Orthorhombic Sc2SbS from first principles

The starting structure is a calculated one from the Open Quantum Materials Database.

We optimised the atoms and lattice with plane-wave r2SCAN in VASP, keeping the symmetry. For comparison we relaxed it with PBEsol (VASP) and the machine-learned potential PET-MAD-S 1.6.

Computing times, on virtual CPUs of a shared Intel Xeon server
Method | k-points | One run
r2SCAN (VASP) | 5×9×3 | 3 min on 12 CPUs
PBEsol (VASP) | 5×9×3 | 3.1 min on 4 CPUs
SCAN+rVV10 (VASP) | 5×9×3 | 6.2 min on 8 CPUs
PET-MAD-S 1.6 | n/a | under 1 s on 1 CPU
One run is the wall time to compute the 16-atom cell from scratch, at fixed geometry with those k-points, plus any analysis of its bands, orbitals and charges, which differs between methods.

The formation energy's elemental references include the S8 molecule. The density of states is a broadened average over interpolated bands, and can be 20% or more from the value at the Fermi level itself.

{"space_group": "Pnma (No. 62)", "abc_angstrom": [6.703, 4.001, 13.23], "angles": [90, 90, 90], "sites": [["S", "4c", 0.0818, 0.75, 0.3968], ["Sc", "4c", 0.1609, 0.25, 0.7568], ["Sc", "4c", 0.2384, 0.25, 0.495], ["Sb", "4c", 0.0934, 0.25, 0.1413]]}

Property | Method and value
Formation energy (eV/atom) | r2SCAN gives −1.638, PBEsol gives −1.494, PET-MAD-S 1.6 gives −1.638
Volume per atom (Å³) | r2SCAN gives 22.17, PBEsol gives 21.33, PET-MAD-S 1.6 gives 22.03
Bulk modulus (GPa) | PET-MAD-S 1.6 gives 78
Density of states within 0.4 eV of E_F (states/eV per atom) | r2SCAN gives 0.43, PBEsol gives 0.44

It has no band gap in r2SCAN, and the states at the Fermi level are mainly Sc d.

At 0 K, PET-MAD-S 1.6 finds no imaginary vibration in a supercell of 64 atoms.